Relaxed structures: BiPO4

In BiPO4, one P atom in 4 was replaced by Si, As or Mo. All runs used one cell of 24 atoms, in which the atoms and the lattice relaxed.

BiPO4 (P21/c), relaxed in vdW-DF3-opt1 (Quantum ESPRESSO):
{"group": "P2_1/c", "cell": {"a": 6.486, "b": 6.962, "c": 8.171, "beta": 126.65}, "sites": [["Bi", "4e", 0.1937, 0.1464, 0.2825], ["O", "4e", 0.1356, 0.6584, 0.6201], ["O", "4e", 0.1816, 0.5053, 0.2406], ["O", "4e", 0.352, 0.6029, 0.0344], ["O", "4e", 0.4051, 0.2051, 0.1154], ["P", "4e", 0.3142, 0.6621, 0.2005]]}

BiPO4 (P21/c), relaxed in r2SCAN+rVV10 (our DFT code):
{"group": "P2_1/c", "cell": {"a": 6.464, "b": 6.935, "c": 8.152, "beta": 126.71}, "sites": [["Bi", "4e", 0.1949, 0.1449, 0.2842], ["O", "4e", 0.1404, 0.6577, 0.6226], ["O", "4e", 0.1835, 0.5056, 0.2402], ["O", "4e", 0.3537, 0.6026, 0.0361], ["O", "4e", 0.4041, 0.2048, 0.1146], ["P", "4e", 0.316, 0.6623, 0.2015]]}

BiPO4 (P21/c), relaxed in PBE0 (our DFT code):
{"group": "P2_1/c", "cell": {"a": 6.486, "b": 6.971, "c": 8.16, "beta": 126.13}, "sites": [["Bi", "4e", 0.2017, 0.1401, 0.2872], ["O", "4e", 0.1449, 0.6571, 0.6245], ["O", "4e", 0.1795, 0.508, 0.2388], ["O", "4e", 0.3561, 0.5996, 0.0398], ["O", "4e", 0.4093, 0.2037, 0.1158], ["P", "4e", 0.3146, 0.6622, 0.2025]]}

Si substituting for P in BiPO4 (P21/c), 1 in 4, spin-polarized, relaxed in r2SCAN (our DFT code):
24
Lattice="-6.525 0.0444 -0.0291 -1.6659 0.039 -6.5443 0.0477 -7.0062 0.0293" pbc="T T T"
O -6.011 -2.798 -6.312
O -6.04 -5.552 -5.788
O -7.89 -0.975 -5.787
Si -7.13 -2.305 -5.215
Bi -4.005 -2.493 -5.121
O -1.781 -3.452 -4.959
O -4 -6.798 -4.828
Bi -1.703 -6.03 -4.74
P -5.119 -5.781 -4.574
O -4.464 -4.482 -4.068
O -6.126 -1.989 -3.97
O -6.137 -6.249 -3.495
O -1.962 -0.693 -3.046
O -1.916 -4.942 -2.518
O -3.691 -2.422 -2.483
P -3.002 -1.134 -1.962
Bi -6.4 -0.962 -1.936
O -4.094 -0.092 -1.74
O -6.51 -3.488 -1.573
Bi -4.18 -4.4 -1.368
P -1.042 -4.618 -1.303
O -2.094 -1.398 -0.755
O -0.3 -5.852 -0.728
O -2.12 -4.173 -0.263

Si substituting for P in BiPO4 (P21/c), 1 in 4, spin-polarized, relaxed in PBEsol (our DFT code):
24
Lattice="-6.5144 0.0422 -0.028 -1.662 0.0414 -6.5338 0.0454 -6.9793 0.0326" pbc="T T T"
O -5.987 -2.778 -6.314
O -6.036 -5.521 -5.777
O -7.901 -0.983 -5.805
Si -7.126 -2.307 -5.215
Bi -3.997 -2.457 -5.098
O -1.771 -3.473 -4.948
O -4 -6.801 -4.817
Bi -1.694 -5.972 -4.723
P -5.11 -5.766 -4.557
O -4.43 -4.476 -4.038
O -6.115 -1.978 -3.966
O -6.148 -6.22 -3.479
O -1.959 -0.685 -3.048
O -1.926 -4.917 -2.514
O -3.708 -2.407 -2.493
P -3.005 -1.122 -1.962
Bi -6.405 -0.965 -1.894
O -4.099 -0.072 -1.722
O -6.487 -3.463 -1.577
Bi -4.164 -4.402 -1.376
P -1.034 -4.596 -1.299
O -2.084 -1.394 -0.753
O -0.274 -5.832 -0.73
O -2.112 -4.164 -0.247

Si substituting for P in BiPO4 (P21/c), 1 in 4, spin-polarized, relaxed in r2SCAN+rVV10 (our DFT code):
24
Lattice="-6.5008 0.0441 -0.0125 -1.6432 0.0437 -6.5051 0.0475 -6.9546 0.0344" pbc="T T T"
O -5.967 -2.757 -6.278
O -6.019 -5.503 -5.737
O -7.855 -0.965 -5.744
Si -7.083 -2.289 -5.17
Bi -3.972 -2.447 -5.075
O -1.745 -3.448 -4.925
O -3.984 -6.761 -4.789
Bi -1.688 -5.952 -4.697
P -5.093 -5.736 -4.529
O -4.418 -4.447 -4.029
O -6.074 -1.967 -3.933
O -6.11 -6.184 -3.441
O -1.941 -0.694 -3.035
O -1.93 -4.914 -2.5
O -3.678 -2.4 -2.463
P -2.978 -1.12 -1.946
Bi -6.363 -0.964 -1.881
O -4.061 -0.072 -1.712
O -6.5 -3.454 -1.557
Bi -4.174 -4.386 -1.36
P -1.048 -4.586 -1.292
O -0.292 -5.814 -0.719
O -2.065 -1.386 -0.742
O -2.119 -4.155 -0.245

Si substituting for P in BiPO4 (P21/c), 1 in 4, spin-polarized, relaxed in PBE0 (our DFT code):
24
Lattice="-6.4967 -0.0112 -0.0796 -1.7092 -0.0153 -6.5576 -0.0127 -7.1486 -0.0139" pbc="T T T"
O -6.06 -2.971 -6.366
O -6.111 -5.715 -5.882
O -7.856 -1.033 -5.88
Si -7.118 -2.332 -5.289
Bi -4.146 -2.691 -5.185
O -4.106 -7.022 -4.919
O -1.861 -3.366 -4.872
Bi -1.868 -6.311 -4.761
P -5.206 -5.986 -4.68
O -4.533 -4.69 -4.156
O -6.073 -2.088 -4.076
O -6.22 -6.483 -3.614
O -1.989 -0.736 -3.06
O -1.948 -5.021 -2.56
O -3.706 -2.509 -2.525
P -3.026 -1.225 -1.992
Bi -6.36 -0.927 -1.954
O -4.118 -0.179 -1.78
O -6.468 -3.711 -1.608
Bi -4.167 -4.514 -1.433
P -1.059 -4.754 -1.35
O -0.375 -6.043 -0.82
O -2.143 -1.49 -0.774
O -2.107 -4.306 -0.276

Si substituting for P in BiPO4 (P21/c), 1 in 4, spin-polarized, relaxed in HSE06 (our DFT code):
24
Lattice="-6.4875 -0.0148 -0.0832 -1.7105 -0.0155 -6.5572 -0.0168 -7.1647 -0.0131" pbc="T T T"
O -6.065 -2.986 -6.368
O -6.106 -5.729 -5.882
O -7.835 -1.026 -5.886
Si -7.125 -2.342 -5.293
Bi -4.143 -2.711 -5.19
O -4.098 -7.032 -4.922
O -1.883 -3.364 -4.887
Bi -1.864 -6.322 -4.765
P -5.2 -5.999 -4.682
O -4.531 -4.7 -4.156
O -6.07 -2.1 -4.081
O -6.21 -6.498 -3.612
O -1.984 -0.744 -3.056
O -1.954 -5.039 -2.555
O -3.703 -2.517 -2.524
P -3.022 -1.234 -1.99
Bi -6.348 -0.932 -1.957
O -4.112 -0.186 -1.777
O -6.465 -3.726 -1.619
Bi -4.17 -4.522 -1.434
P -1.063 -4.766 -1.349
O -0.377 -6.051 -0.814
O -2.14 -1.502 -0.77
O -2.11 -4.312 -0.275

As substituting for P in BiPO4 (P21/c), 1 in 4, relaxed in r2SCAN (our DFT code):
24
Lattice="-6.5539 0.0354 -0.0174 -1.6612 0.0184 -6.5998 0.0382 -7.036 0.01" pbc="T T T"
O -5.978 -2.786 -6.419
O -7.969 -0.997 -5.859
O -6.092 -5.549 -5.839
As -7.146 -2.342 -5.254
Bi -3.986 -2.498 -5.196
O -1.752 -3.55 -4.97
O -4.102 -6.903 -4.883
Bi -1.755 -6.02 -4.683
P -5.169 -5.836 -4.64
O -4.445 -4.565 -4.126
O -6.089 -2.025 -3.987
O -6.213 -6.27 -3.552
O -1.965 -0.72 -3.08
O -1.952 -4.957 -2.521
O -3.694 -2.445 -2.508
P -3.01 -1.157 -1.99
Bi -6.453 -0.893 -1.872
O -4.088 -0.096 -1.763
O -6.537 -3.534 -1.555
Bi -4.155 -4.472 -1.441
P -1.043 -4.646 -1.315
O -0.32 -5.91 -0.788
O -2.094 -1.41 -0.784
O -2.117 -4.206 -0.262

As substituting for P in BiPO4 (P21/c), 1 in 4, relaxed in PBEsol (our DFT code):
24
Lattice="-6.539 0.0312 -0.0184 -1.6584 0.0192 -6.5899 0.0337 -7.0155 0.012" pbc="T T T"
O -5.959 -2.763 -6.428
O -7.987 -1.003 -5.865
O -6.088 -5.525 -5.826
As -7.138 -2.344 -5.253
Bi -3.98 -2.466 -5.18
O -1.766 -3.553 -4.955
O -4.089 -6.903 -4.881
Bi -1.748 -5.99 -4.688
P -5.156 -5.825 -4.624
O -4.414 -4.561 -4.095
O -6.071 -2.027 -3.979
O -6.211 -6.256 -3.536
O -1.954 -0.724 -3.089
O -1.955 -4.945 -2.512
O -3.712 -2.434 -2.523
P -3.011 -1.15 -1.996
Bi -6.448 -0.918 -1.863
O -4.087 -0.076 -1.761
O -6.513 -3.511 -1.551
Bi -4.141 -4.483 -1.452
P -1.037 -4.629 -1.301
O -0.297 -5.89 -0.768
O -2.085 -1.408 -0.784
O -2.119 -4.197 -0.244

As substituting for P in BiPO4 (P21/c), 1 in 4, relaxed in vdW-DF3-opt1 (Quantum ESPRESSO):
24
Lattice="-6.5566 0.0261 -0.0031 -1.6475 0.0174 -6.5835 0.0283 -7.0129 0.0114" pbc="T T T"
O -5.967 -2.75 -6.422
O -6.101 -5.523 -5.812
O -8.001 -1.014 -5.844
Bi -3.97 -2.451 -5.16
As -7.138 -2.351 -5.235
O -4.105 -6.915 -4.877
O -1.752 -3.552 -4.944
Bi -1.759 -5.979 -4.692
P -5.169 -5.831 -4.61
O -4.409 -4.576 -4.079
O -6.071 -2.038 -3.959
O -6.223 -6.254 -3.518
O -1.954 -0.732 -3.089
O -1.967 -4.947 -2.506
O -3.725 -2.426 -2.519
P -3.01 -1.147 -1.992
Bi -6.45 -0.941 -1.836
O -4.084 -0.067 -1.75
Bi -4.165 -4.504 -1.451
O -6.543 -3.508 -1.538
P -1.048 -4.626 -1.296
O -0.292 -5.882 -0.764
O -2.083 -1.409 -0.779
O -2.126 -4.206 -0.231

As substituting for P in BiPO4 (P21/c), 1 in 4, relaxed in r2SCAN+rVV10 (our DFT code):
24
Lattice="-6.5322 0.0301 0.0014 -1.6368 0.019 -6.561 0.0325 -6.9924 0.0119" pbc="T T T"
O -5.939 -2.754 -6.382
O -6.076 -5.507 -5.793
O -7.934 -0.995 -5.808
As -7.101 -2.334 -5.208
Bi -3.951 -2.461 -5.149
O -4.097 -6.885 -4.855
O -1.726 -3.536 -4.932
Bi -1.752 -5.969 -4.663
P -5.151 -5.807 -4.598
O -4.407 -4.549 -4.084
O -6.044 -2.022 -3.941
O -6.194 -6.229 -3.508
O -1.944 -0.728 -3.069
O -1.957 -4.929 -2.503
O -3.687 -2.427 -2.488
P -2.988 -1.148 -1.974
Bi -6.417 -0.914 -1.834
O -4.055 -0.077 -1.74
O -6.528 -3.5 -1.528
Bi -4.149 -4.469 -1.431
P -1.047 -4.615 -1.299
O -0.308 -5.87 -0.777
O -2.07 -1.404 -0.769
O -2.118 -4.192 -0.24

As substituting for P in BiPO4 (P21/c), 1 in 4, relaxed in PBE0 (our DFT code):
24
Lattice="-6.5514 0.042 -0.0452 -1.6884 0.0193 -6.6168 0.0451 -7.066 0.0093" pbc="T T T"
O -6.002 -2.817 -6.437
O -6.094 -5.571 -5.871
O -7.971 -0.993 -5.895
As -7.173 -2.346 -5.289
Bi -4.015 -2.546 -5.226
O -1.784 -3.553 -4.992
O -4.091 -6.891 -4.902
Bi -1.756 -6.07 -4.69
P -5.174 -5.848 -4.674
O -4.484 -4.56 -4.159
O -6.121 -2.027 -4.026
O -6.214 -6.302 -3.593
O -1.983 -0.706 -3.085
O -1.938 -4.971 -2.533
O -3.681 -2.463 -2.522
P -3.023 -1.164 -2.002
Bi -6.47 -0.857 -1.913
O -4.114 -0.124 -1.783
O -6.514 -3.567 -1.582
Bi -4.143 -4.451 -1.45
P -1.034 -4.669 -1.327
O -0.337 -5.942 -0.797
O -2.11 -1.413 -0.798
O -2.109 -4.207 -0.285

As substituting for P in BiPO4 (P21/c), 1 in 4, relaxed in HSE06 (our DFT code):
24
Lattice="-6.552 0.0429 -0.0488 -1.6923 0.0192 -6.6219 0.046 -7.0736 0.009" pbc="T T T"
O -6.007 -2.822 -6.443
O -6.096 -5.578 -5.879
O -7.973 -0.992 -5.902
As -7.177 -2.347 -5.295
Bi -4.02 -2.553 -5.233
O -1.788 -3.555 -4.996
O -4.089 -6.893 -4.907
Bi -1.756 -6.079 -4.693
P -5.176 -5.852 -4.681
O -4.49 -4.562 -4.166
O -6.125 -2.028 -4.033
O -6.215 -6.309 -3.6
O -1.986 -0.704 -3.087
O -1.937 -4.976 -2.537
O -3.68 -2.467 -2.525
P -3.026 -1.166 -2.004
Bi -6.473 -0.852 -1.918
O -4.119 -0.128 -1.786
O -6.511 -3.574 -1.587
Bi -4.142 -4.451 -1.452
P -1.034 -4.675 -1.33
O -0.34 -5.95 -0.799
O -2.112 -1.413 -0.8
O -2.108 -4.209 -0.288

Mo substituting for P in BiPO4 (P21/c), 1 in 4, spin-polarized, relaxed in r2SCAN (our DFT code):
24
Lattice="-6.6168 0.0443 -0.2049 -1.8671 0.0996 -6.5845 0.049 -7.3156 0.0956" pbc="T T T"
O -6.26 -2.864 -6.351
O -8.068 -0.77 -6.153
O -6.351 -5.658 -5.829
Bi -4.369 -2.636 -5.204
Mo -7.602 -2.226 -5.101
O -4.247 -6.909 -5.005
Bi -2.003 -6.234 -4.752
O -2.008 -3.683 -4.825
P -5.377 -5.934 -4.66
O -4.737 -4.611 -4.14
O -6.147 -1.989 -3.965
O -6.301 -6.497 -3.55
O -2.136 -1.022 -3.473
O -3.763 -2.636 -2.521
O -1.93 -5.216 -2.448
P -3.017 -1.318 -2.185
Bi -6.342 -0.757 -1.974
O -4.074 -0.217 -2.019
O -6.587 -3.728 -1.66
Bi -4.264 -4.506 -1.391
P -1.064 -4.823 -1.252
O -2.057 -1.444 -1.017
O -0.35 -6.061 -0.602
O -2.163 -4.322 -0.251

Mo substituting for P in BiPO4 (P21/c), 1 in 4, spin-polarized, relaxed in PBEsol (our DFT code):
24
Lattice="-6.58 0.0519 -0.1927 -1.8447 0.1174 -6.579 0.0568 -7.2639 0.1137" pbc="T T T"
O -6.211 -2.827 -6.322
O -8.014 -0.746 -6.151
O -6.287 -5.595 -5.827
Bi -4.303 -2.588 -5.145
Mo -7.539 -2.187 -5.114
O -4.201 -6.896 -4.963
O -1.989 -3.664 -4.788
Bi -1.925 -6.138 -4.685
P -5.324 -5.901 -4.641
O -4.67 -4.591 -4.083
O -6.117 -1.977 -3.945
O -6.317 -6.451 -3.565
O -2.107 -0.991 -3.469
O -3.766 -2.592 -2.523
O -1.939 -5.162 -2.43
P -3.007 -1.274 -2.182
O -4.059 -0.159 -2.01
Bi -6.347 -0.769 -1.95
O -6.54 -3.649 -1.644
Bi -4.223 -4.5 -1.387
P -1.043 -4.771 -1.235
O -2.04 -1.412 -1.006
O -0.303 -6.008 -0.609
O -2.147 -4.29 -0.221

Mo substituting for P in BiPO4 (P21/c), 1 in 4, spin-polarized, relaxed in r2SCAN+rVV10 (our DFT code):
24
Lattice="-6.5812 0.04 -0.1777 -1.8313 0.0947 -6.5427 0.0444 -7.2313 0.0919" pbc="T T T"
O -6.206 -2.824 -6.313
O -8.019 -0.774 -6.083
O -6.305 -5.602 -5.788
Bi -4.301 -2.553 -5.197
O -4.227 -6.891 -4.957
Mo -7.528 -2.217 -5.045
O -1.966 -3.676 -4.787
Bi -1.974 -6.14 -4.698
P -5.333 -5.884 -4.618
O -4.66 -4.578 -4.108
O -6.062 -1.963 -3.93
O -6.279 -6.414 -3.507
O -2.07 -1.006 -3.397
O -3.734 -2.606 -2.495
O -1.958 -5.171 -2.434
P -2.992 -1.297 -2.139
O -4.046 -0.188 -1.986
Bi -6.308 -0.779 -1.935
O -6.581 -3.654 -1.666
Bi -4.25 -4.491 -1.396
P -1.07 -4.762 -1.255
O -2.058 -1.425 -0.948
O -0.331 -5.984 -0.616
O -2.163 -4.28 -0.244
